Relaxed structures: K4W2OCl10

In K4W2OCl10, one Cl atom in 20 (3-fold site) was replaced by S, Se or Br. All runs used one cell of 34 atoms, in which the atoms and the lattice relaxed.

K4W2OCl10 (Fmmm), relaxed in r2SCAN:
{"group": "Fmmm", "cell": {"a": 9.96, "b": 9.962, "c": 17.822}, "sites": [["Cl", "8i", 0, 0, 0.241], ["Cl", "16m", 0, 0.2408, 0.111], ["Cl", "16n", 0.2408, 0, 0.111], ["K", "8e", 0.25, 0.25, 0], ["K", "8f", 0.25, 0.25, 0.25], ["O", "4a", 0, 0, 0], ["W", "8i", 0, 0, 0.1048]]}

K4W2OCl10 (started in Fmmm), relaxed in PBEsol (doubtful: it relaxed to a cell whose proportions differ from the given one's by over 8%):
{"group": "I4/mmm", "cell": {"a": 6.958, "c": 17.765}, "sites": [["Cl", "4e", 0, 0, 0.2409], ["Cl", "16m", 0.2422, 0.2422, 0.1115], ["K", "4c", 0, 0.5, 0], ["K", "4d", 0, 0.5, 0.25], ["O", "2a", 0, 0, 0], ["W", "4e", 0, 0, 0.1052]]}

K4W2OCl10 (started in Fmmm), relaxed in HSEsol (doubtful: the cells may differ in a second way, such as a distortion that only some of them made, so their differences needn't come from the stated change):
{"group": "I4/mmm", "cell": {"a": 6.928, "c": 18.214}, "sites": [["Cl", "4e", 0, 0, 0.236], ["Cl", "16m", 0.2418, 0.2418, 0.1088], ["K", "4c", 0, 0.5, 0], ["K", "4d", 0, 0.5, 0.25], ["O", "2a", 0, 0, 0], ["W", "4e", 0, 0, 0.1011]]}

K4W2OCl10 (started in Fmmm), relaxed in HSE06 (doubtful: the cells may differ in a second way, such as a distortion that only some of them made, so their differences needn't come from the stated change):
{"group": "I4/mmm", "cell": {"a": 7.09, "c": 18.553}, "sites": [["Cl", "4e", 0, 0, 0.2334], ["Cl", "16m", 0.2381, 0.2381, 0.1073], ["K", "4c", 0, 0.5, 0], ["K", "4d", 0, 0.5, 0.25], ["O", "2a", 0, 0, 0], ["W", "4e", 0, 0, 0.0996]]}

S substituting for Cl (3-fold site) in K4W2OCl10 (Fmmm), 1 in 20, relaxed in r2SCAN:
34
Lattice="-7.2143 7.2143 0 -6.9314 -6.9314 0.0235 3.4512 3.4512 8.8768" pbc="T T T"
K -7.021 -3.367 0.074
K -10.582 0.193 0.074
Cl -1.733 -1.733 1.923
W -0.042 -0.042 1.862
W -6.85 0.364 1.924
S -5.33 1.885 1.868
Cl -5.278 -5.278 2.009
Cl -8.683 -1.469 1.965
Cl -5.352 -1.542 2.045
Cl -1.74 1.661 1.984
Cl -8.756 1.863 2.045
Cl -5.553 5.474 1.984
Cl -0.069 -0.069 4.285
Cl -7.039 0.175 4.322
K -7.086 -3.335 4.401
K -10.55 0.128 4.401
K -3.494 -0.016 4.492
K -7.23 3.72 4.492
Cl -3.42 -3.42 4.608
Cl -3.634 3.581 4.62
Cl 1.768 1.768 6.828
Cl -5.177 -1.777 6.913
Cl -1.94 1.853 6.887
Cl -8.991 2.038 6.913
Cl -5.362 5.275 6.887
Cl -1.953 5.261 6.944
W -3.474 -3.474 7.027
Cl -1.785 -1.785 7.019
Cl -5.325 1.89 6.955
W -3.647 3.568 7.065
K -0.056 3.419 8.814
K -3.796 7.159 8.814
O 3.422 3.422 8.874
O -3.6 3.614 8.879

S substituting for Cl (3-fold site) in K4W2OCl10 (Fmmm), 1 in 20, relaxed in PBEsol (doubtful: it relaxed to a cell whose proportions differ from the given one's by over 8%):
34
Lattice="-7.0863 7.0863 0 -6.8781 -6.8781 0.0299 3.4205 3.4205 8.8373" pbc="T T T"
O -6.943 0.143 0.014
K -6.94 -3.377 0.084
K -10.463 0.146 0.084
Cl -1.733 -1.733 1.932
W -0.052 -0.052 1.865
W -6.763 0.323 1.911
S -5.231 1.856 1.892
Cl -5.24 -5.24 2.029
Cl -5.269 -1.559 2.036
Cl -8.573 -1.487 1.978
Cl -1.732 1.644 1.982
Cl -8.646 1.817 2.036
Cl -5.442 5.355 1.982
Cl -0.076 -0.076 4.271
Cl -6.934 0.152 4.303
K -6.984 -3.347 4.382
K -10.434 0.102 4.382
K -3.454 -0.036 4.458
K -7.122 3.632 4.458
Cl -3.408 -3.408 4.589
Cl -3.579 3.507 4.603
Cl 1.741 1.741 6.785
Cl -5.144 -1.768 6.881
Cl -5.254 1.832 6.943
Cl -1.898 1.798 6.858
Cl -8.855 1.942 6.881
Cl -5.288 5.189 6.858
Cl -1.905 5.182 6.902
W -3.455 -3.455 6.994
Cl -1.773 -1.773 6.969
W -3.587 3.499 7.017
K -0.044 3.38 8.78
O 3.387 3.387 8.835
K -3.706 7.042 8.78

S substituting for Cl (3-fold site) in K4W2OCl10 (Fmmm), 1 in 20, relaxed in HSEsol (doubtful: the cells may differ in a second way, such as a distortion that only some of them made, so their differences needn't come from the stated change):
34
Lattice="-7.2618 7.2618 0 -6.9946 -6.9946 0.0162 3.4869 3.4869 8.6229" pbc="T T T"
O -0.038 -0.038 0
K -7.056 -3.405 0.071
K -10.667 0.206 0.071
S -5.382 1.88 1.821
Cl -1.739 -1.739 1.879
Cl -8.708 -1.447 1.903
W -0.043 -0.043 1.871
W -6.889 0.373 1.901
Cl -1.737 1.654 1.927
Cl -5.608 5.525 1.927
Cl -5.347 -5.347 1.961
Cl -5.421 -1.534 2.027
Cl -8.796 1.841 2.027
Cl -0.085 -0.085 4.201
K -7.254 -3.259 4.254
K -10.52 0.008 4.254
K -3.62 0.045 4.349
Cl -7.098 0.164 4.272
K -7.217 3.642 4.349
Cl -3.445 -3.445 4.445
Cl -3.641 3.621 4.407
Cl 1.803 1.803 6.612
Cl -1.975 1.899 6.644
Cl -5.363 5.287 6.644
Cl -5.198 -1.813 6.721
Cl -5.324 1.938 6.712
Cl -9.075 2.064 6.721
Cl -1.981 5.28 6.722
W -3.504 -3.504 6.777
Cl -1.817 -1.817 6.815
W -3.66 3.601 6.834
K -0.043 3.417 8.569
O -3.61 3.652 8.614
K -3.844 7.219 8.569

S substituting for Cl (3-fold site) in K4W2OCl10 (Fmmm), 1 in 20, relaxed in HSE06 (doubtful: the cells may differ in a second way, such as a distortion that only some of them made, so their differences needn't come from the stated change):
34
Lattice="-7.4355 7.4355 0 -7.1481 -7.1481 0.0103 3.5674 3.5674 8.7888" pbc="T T T"
O -0.034 -0.034 0.002
K -7.219 -3.484 0.069
K -10.92 0.217 0.069
S -5.542 1.893 1.836
Cl -1.751 -1.751 1.89
Cl -8.891 -1.455 1.92
W -0.04 -0.04 1.881
W -7.053 0.382 1.912
Cl -1.749 1.67 1.948
Cl -5.766 5.687 1.948
Cl -5.486 -5.486 1.98
Cl -5.572 -1.536 2.033
Cl -8.972 1.864 2.033
Cl -0.089 -0.089 4.228
K -7.442 -3.304 4.323
K -10.74 -0.006 4.323
Cl -7.258 0.178 4.3
K -3.697 0.033 4.444
K -7.402 3.739 4.444
Cl -3.716 3.719 4.536
Cl -3.509 -3.509 4.58
Cl 1.873 1.873 6.763
Cl -5.417 2.018 6.842
Cl -2.05 1.975 6.793
Cl -5.46 5.386 6.793
W -3.575 -3.575 6.93
Cl -5.284 -1.87 6.861
Cl -9.306 2.152 6.861
Cl -2.05 5.386 6.867
Cl -1.873 -1.873 6.963
W -3.742 3.693 6.988
K -0.029 3.5 8.729
K -3.935 7.406 8.729
O -3.697 3.739 8.77

Se substituting for Cl (3-fold site) in K4W2OCl10 (Fmmm), 1 in 20, relaxed in r2SCAN:
34
Lattice="-7.2519 7.2519 0 -6.9355 -6.9355 0.021 3.4548 3.4548 8.8783" pbc="T T T"
O -7.075 0.177 0.011
K -7.038 -3.363 0.053
K -10.614 0.214 0.053
Cl -1.732 -1.732 1.938
Cl -8.722 -1.47 1.922
W -0.037 -0.037 1.859
W -6.9 0.352 1.928
Se -5.284 1.968 1.92
Cl -5.279 -5.279 1.986
Cl -5.389 -1.548 2.043
Cl -1.729 1.668 1.982
Cl -8.8 1.863 2.043
Cl -5.584 5.523 1.982
Cl -0.06 -0.06 4.283
Cl -7.124 0.128 4.322
K -7.101 -3.325 4.394
K -10.577 0.151 4.394
K -3.481 -0.045 4.502
K -7.297 3.771 4.502
Cl -3.427 -3.427 4.602
Cl -3.584 3.667 4.631
Cl 1.765 1.765 6.821
Cl -5.184 -1.782 6.908
Cl -5.325 1.927 6.91
Cl -1.949 1.88 6.889
Cl -9.034 2.068 6.908
Cl -5.372 5.303 6.889
W -3.482 -3.482 7.022
Cl -1.79 -1.79 7.012
Cl -1.956 5.296 7.014
W -3.647 3.605 7.07
K -0.044 3.394 8.817
K -3.858 7.208 8.817
O 3.42 3.42 8.872

Se substituting for Cl (3-fold site) in K4W2OCl10 (Fmmm), 1 in 20, relaxed in PBEsol (doubtful: it relaxed to a cell whose proportions differ from the given one's by over 8%):
34
Lattice="-7.1198 7.1198 0 -6.8805 -6.8805 0.0281 3.4228 3.4228 8.8407" pbc="T T T"
O -6.962 0.158 0.022
K -6.957 -3.37 0.068
K -10.49 0.163 0.068
Cl -1.734 -1.734 1.944
Cl -8.606 -1.486 1.949
W -0.051 -0.051 1.861
W -6.805 0.315 1.915
Se -5.175 1.945 1.938
Cl -5.241 -5.241 2.01
Cl -5.301 -1.563 2.034
Cl -1.723 1.648 1.979
Cl -8.683 1.819 2.034
Cl -5.472 5.397 1.979
Cl -0.072 -0.072 4.269
Cl -7.001 0.118 4.306
K -6.999 -3.33 4.373
K -10.45 0.121 4.373
K -3.448 -0.064 4.472
K -7.184 3.672 4.472
Cl -3.412 -3.412 4.586
Cl -3.536 3.584 4.614
Cl 1.737 1.737 6.777
Cl -5.15 -1.773 6.879
Cl -1.907 1.822 6.861
Cl -5.255 1.865 6.907
Cl -8.893 1.97 6.879
Cl -5.298 5.212 6.861
W -3.462 -3.462 6.992
Cl -1.778 -1.778 6.969
W -3.587 3.533 7.023
Cl -1.906 5.214 6.971
K -0.033 3.353 8.782
O 3.382 3.382 8.834
K -3.767 7.086 8.782

Se substituting for Cl (3-fold site) in K4W2OCl10 (Fmmm), 1 in 20, relaxed in HSEsol (doubtful: the cells may differ in a second way, such as a distortion that only some of them made, so their differences needn't come from the stated change):
34
Lattice="-7.3067 7.3067 0 -6.9949 -6.9949 0.0157 3.4874 3.4874 8.6185" pbc="T T T"
K -7.075 -3.391 0.059
K -10.697 0.232 0.059
Se -5.327 1.979 1.84
Cl -5.349 -5.349 1.938
Cl -1.74 -1.74 1.893
Cl -8.738 -1.431 1.878
W -0.04 -0.04 1.871
W -6.927 0.38 1.905
Cl -1.73 1.657 1.924
Cl -5.65 5.576 1.924
Cl -5.455 -1.527 2.029
Cl -8.834 1.851 2.029
Cl -0.082 -0.082 4.198
K -7.278 -3.223 4.255
K -10.529 0.029 4.255
Cl -7.156 0.151 4.272
Cl -3.446 -3.446 4.439
K -3.615 0.005 4.367
K -7.301 3.691 4.367
Cl -3.613 3.694 4.409
Cl 1.798 1.798 6.591
Cl -1.994 1.923 6.639
Cl -5.384 5.312 6.639
Cl -5.203 -1.816 6.712
Cl -5.335 1.972 6.67
Cl -9.122 2.104 6.712
W -3.51 -3.51 6.772
Cl -1.821 -1.821 6.816
W -3.672 3.635 6.833
Cl -1.994 5.313 6.771
K -0.034 3.388 8.555
O 3.435 3.435 8.617
O -3.634 3.673 8.616
K -3.919 7.272 8.555

Se substituting for Cl (3-fold site) in K4W2OCl10 (Fmmm), 1 in 20, relaxed in HSE06 (doubtful: the cells may differ in a second way, such as a distortion that only some of them made, so their differences needn't come from the stated change):
34
Lattice="-7.4812 7.4812 0 -7.1517 -7.1517 0.0134 3.5672 3.5672 8.7841" pbc="T T T"
K -7.239 -3.47 0.055
K -10.951 0.242 0.055
Cl -1.75 -1.75 1.906
Cl -8.924 -1.443 1.891
W -0.035 -0.035 1.881
W -7.096 0.385 1.922
Cl -1.741 1.674 1.943
Se -5.49 1.991 1.876
Cl -5.807 5.741 1.943
Cl -5.489 -5.489 1.957
Cl -5.612 -1.534 2.038
Cl -9.015 1.87 2.038
Cl -0.082 -0.082 4.225
K -7.481 -3.271 4.325
K -10.752 0 4.325
Cl -7.329 0.152 4.306
K -3.687 -0.026 4.46
K -7.507 3.795 4.46
Cl -3.68 3.802 4.544
Cl -3.518 -3.518 4.575
Cl 1.867 1.867 6.747
Cl -2.068 2.001 6.792
Cl -5.427 2.054 6.792
Cl -5.48 5.413 6.792
W -3.585 -3.585 6.929
Cl -5.292 -1.877 6.854
Cl -9.358 2.189 6.854
Cl -2.062 5.419 6.925
Cl -1.88 -1.88 6.957
W -3.753 3.729 6.991
K -0.027 3.469 8.718
K -4.012 7.454 8.718
O 3.523 3.523 8.783
O -3.722 3.759 8.775

Br substituting for Cl (3-fold site) in K4W2OCl10 (Fmmm), 1 in 20, relaxed in r2SCAN:
34
Lattice="-7.0859 7.0859 0 -7.0658 -7.0658 -0.0098 3.5391 3.5391 8.9167" pbc="T T T"
O -7.086 0 0
K -3.512 -0.038 -0.003
K -7.124 3.574 -0.003
Cl -5.362 -5.362 1.944
Cl -8.808 -1.722 1.909
W -7.111 -0.026 1.867
W 0.011 0.011 1.863
Cl -5.409 -1.72 1.97
Cl -1.69 -1.69 1.993
Cl -8.806 1.677 1.97
Cl -1.679 1.704 1.972
Cl -5.382 5.407 1.972
Br -5.312 1.774 2.069
Cl -7.168 -0.082 4.291
Cl 0.016 0.016 4.294
K -7.073 -3.518 4.436
K -10.604 0.013 4.436
K -3.483 -0.047 4.489
K -7.133 3.603 4.489
Cl -3.525 -3.525 4.604
Cl -3.457 3.629 4.63
Cl -5.227 -1.834 6.923
Cl -1.83 -1.83 6.926
Cl 1.839 1.839 6.923
Cl -8.92 1.859 6.923
Cl -5.216 1.87 6.871
Cl -1.831 1.86 6.937
Cl -5.226 5.255 6.937
W -3.532 -3.532 7.034
W -3.518 3.567 7.047
Cl -1.825 5.261 7.018
K -3.54 0.012 8.885
K -7.074 3.546 8.885
O 3.537 3.537 8.91

Br substituting for Cl (3-fold site) in K4W2OCl10 (Fmmm), 1 in 20, relaxed in PBEsol (doubtful: it relaxed to a cell whose proportions differ from the given one's by over 8%):
34
Lattice="-7.0035 7.0035 0 -6.9713 -6.9713 -0.0091 3.4914 3.4914 8.8923" pbc="T T T"
O -6.996 0.008 0.001
K -3.468 -0.034 -0.001
K -7.038 3.535 -0.001
Cl -5.278 -5.278 1.944
Cl -8.708 -1.705 1.912
W -7.023 -0.019 1.87
W 0.011 0.011 1.863
Cl -5.331 -1.702 1.974
Cl -1.679 -1.679 1.997
Cl -8.705 1.673 1.974
Cl -1.671 1.694 1.975
Cl -5.31 5.333 1.975
Br -5.235 1.768 2.075
Cl -7.078 -0.075 4.277
Cl 0.018 0.018 4.276
K -6.984 -3.467 4.424
K -10.47 0.02 4.424
K -3.442 -0.041 4.475
K -7.044 3.561 4.475
Cl -3.481 -3.481 4.595
Cl -3.419 3.585 4.621
Cl -5.162 1.841 6.849
Cl -5.17 -1.798 6.895
Cl -1.796 -1.796 6.898
Cl -8.802 1.833 6.895
Cl -1.8 1.83 6.91
Cl 1.801 1.801 6.898
Cl -5.173 5.204 6.91
W -3.487 -3.487 7.007
W -3.476 3.527 7.024
Cl -1.793 5.21 6.993
K -3.496 0.014 8.859
K -6.99 3.507 8.859
O 3.488 3.488 8.885

Br substituting for Cl (3-fold site) in K4W2OCl10 (Fmmm), 1 in 20, relaxed in HSEsol (doubtful: the cells may differ in a second way, such as a distortion that only some of them made, so their differences needn't come from the stated change):
34
Lattice="-7.1364 7.1364 0 -7.0497 -7.0497 -0.0126 3.5329 3.5329 8.8049" pbc="T T T"
O -7.096 0.041 0.009
K -3.55 -0.011 0.006
K -7.148 3.586 0.006
Cl -8.836 -1.7 1.826
W 0.009 0.009 1.823
Cl -5.365 -5.365 1.915
Cl -5.443 -1.699 1.929
W -7.144 -0.007 1.875
Cl -8.836 1.693 1.929
Cl -1.673 -1.673 1.961
Cl -1.668 1.68 1.963
Cl -5.456 5.468 1.963
Br -5.354 1.782 2.094
Cl -7.24 -0.104 4.211
Cl 0.017 0.017 4.276
K -6.905 -3.643 4.369
K -3.35 -0.145 4.411
K -10.779 0.231 4.369
K -7.281 3.786 4.411
Cl -3.516 -3.516 4.498
Cl -3.445 3.691 4.608
Cl -5.193 -1.84 6.809
Cl -1.838 -1.838 6.83
Cl -8.977 1.943 6.809
Cl -5.22 1.916 6.787
Cl 1.855 1.855 6.839
W -3.519 -3.519 6.949
Cl -1.847 1.9 6.87
W -3.531 3.606 6.942
Cl -5.236 5.29 6.87
Cl -1.838 5.299 6.993
O -3.516 -3.516 8.783
K -3.558 0.05 8.759
K -7.086 3.578 8.759

Br substituting for Cl (3-fold site) in K4W2OCl10 (Fmmm), 1 in 20, relaxed in HSE06 (doubtful: the cells may differ in a second way, such as a distortion that only some of them made, so their differences needn't come from the stated change):
34
Lattice="-7.3183 7.3183 0 -7.2032 -7.2032 -0.0219 3.6156 3.6156 8.9774" pbc="T T T"
K -3.651 -0.001 0.009
O -7.261 0.057 0.008
K -7.319 3.667 0.009
Cl -9.026 -1.707 1.814
W 0.01 0.01 1.828
Cl -5.507 -5.507 1.916
Cl -5.605 -1.708 1.945
W -7.32 -0.002 1.882
Cl -9.026 1.713 1.945
Cl -1.684 -1.684 1.97
Cl -1.681 1.691 1.972
Cl -5.628 5.637 1.972
Br -5.516 1.802 2.133
Cl -7.434 -0.116 4.232
Cl 0.019 0.019 4.309
K -7.033 -3.725 4.441
K -11.044 0.285 4.441
K -3.4 -0.153 4.486
K -7.471 3.918 4.486
Cl -3.586 -3.586 4.625
Cl -3.518 3.801 4.754
Cl -5.313 2.006 6.937
Cl -5.274 -1.898 6.959
Cl -1.895 -1.895 6.981
Cl 1.926 1.926 7
Cl -9.216 2.044 6.959
Cl -1.913 1.987 7.023
Cl -5.331 5.405 7.023
W -3.589 -3.589 7.104
W -3.61 3.708 7.103
Cl -1.904 5.414 7.163
O -3.586 -3.586 8.944
K -3.642 0.075 8.919
K -7.243 3.676 8.919
